Crystal record: BaSb2Ga2O7 (R32)

This crystal was derived from BaSb2Al2O7 (R32) by replacing Al by Ga.

How was it computed?
HSE06: hybrid DFT (VASP), gave the structure
r2SCAN: meta-GGA DFT (VASP), relaxed for itself
SevenNet-0: machine-learned potential, relaxed for itself
MS2: meta-GGA DFT (VASP), at the HSE06 geometry

Computing times, on virtual CPUs of a shared AMD EPYC server
Method | k-points | One run
HSE06 (VASP) | 3×3×3 | 6.3 min on 16 CPUs
r2SCAN (VASP) | 5×5×5 | 5.4 min on 2 CPUs
MS2 (VASP) | 5×5×5 | 10 min on 1 CPU
TASK (VASP) | 5×5×5 | 6.4 min on 1 CPU
PBE0 (VASP) | 3×3×3 | 3.9 min on 16 CPUs
HSE06+BSE (VASP) | 5×5×5 | 25 min on 16 CPUs
SevenNet-0 | n/a | under 1 s on 1 CPU
One run is the wall time to compute the 12-atom cell from scratch, at fixed geometry with those k-points, plus any analysis of its bands, orbitals and charges, which differs between methods. Semilocal runs correct the energies, forces and stresses of HSE06 (VASP) for a coarse k-mesh, and a single run's time leaves them out. The time of a method with +BSE in its name includes its semilocal bands and screening, but not the run whose gap it borrows.

Spin-orbit coupling is left out of the properties listed below, though the crystal holds Sb. The HSE06 k-mesh is coarse, which can put its gap about 0.05 eV off.

What does the calculation predict?
Property | Method and value
Band gap (eV) | HSE06 gives 4.41, r2SCAN gives 3.64, MS2 gives 3.46
Formation energy (eV/atom) | HSE06 gives −1.946, r2SCAN gives −2.064, SevenNet-0 gives −1.900
Volume per atom (Å³) | HSE06 gives 18.24, r2SCAN gives 18.14, SevenNet-0 gives 18.71
Harmonic-mean electron mass (m_e) | r2SCAN gives 0.941
Harmonic-mean hole mass (m_e) | r2SCAN gives 1.35

In HSE06 the gap is indirect; the valence edge is mainly O p, Sb p and Sb s; the conduction edge is mainly Sb p and O p. Excitons were added by the Bethe-Salpeter equation (HSE06+BSE, in VASP), on PBEsol bands moved rigidly to the gap of HSE06. In tests, such excitons' binding energies lay up to 35% above those of published calculations. The ions are held still. In a polar crystal their screening weakens the real binding, at times severalfold if it is well under 1 eV. The equation's k-mesh and limited bands can put its refractive index 5% off, or 10% near the absorption edge. HSE06's gap is often 1 to 3 eV too narrow in a wide-gap crystal, and about 1 eV in a thin film, which puts the excitons too low by as much, and an index up to 15% too high. In HSE06+BSE, the lowest direct exciton's binding energy is 0.85 eV, the lowest bright exciton's energy is 3.69 eV and the mean refractive index at 589 nm is 2.05. The binding energy counts from the smallest direct gap, and that exciton is bright.

What is known of its stability?
At 0 K, SevenNet-0 finds it unstable, with imaginary vibration at the zone centre (down to 47i cm⁻¹).

Where are the atoms?
{"space_group": "R32 (No. 155, hexagonal axes)", "abc_angstrom": [5.527, 5.527, 24.817], "angles": [90, 90, 120], "sites": [["O", "3b", 0, 0, 0.5], ["O", "18f", 0.6065, 0.0082, 0.068], ["Ga", "6c", 0, 0, 0.4278], ["Sb", "6c", 0, 0, 0.223], ["Ba", "3a", 0, 0, 0]]}

Ba has 6 O at 2.77 Å; Ga has 4 O at 1.79 to 1.85 Å; Sb has 3 O at 1.96 Å.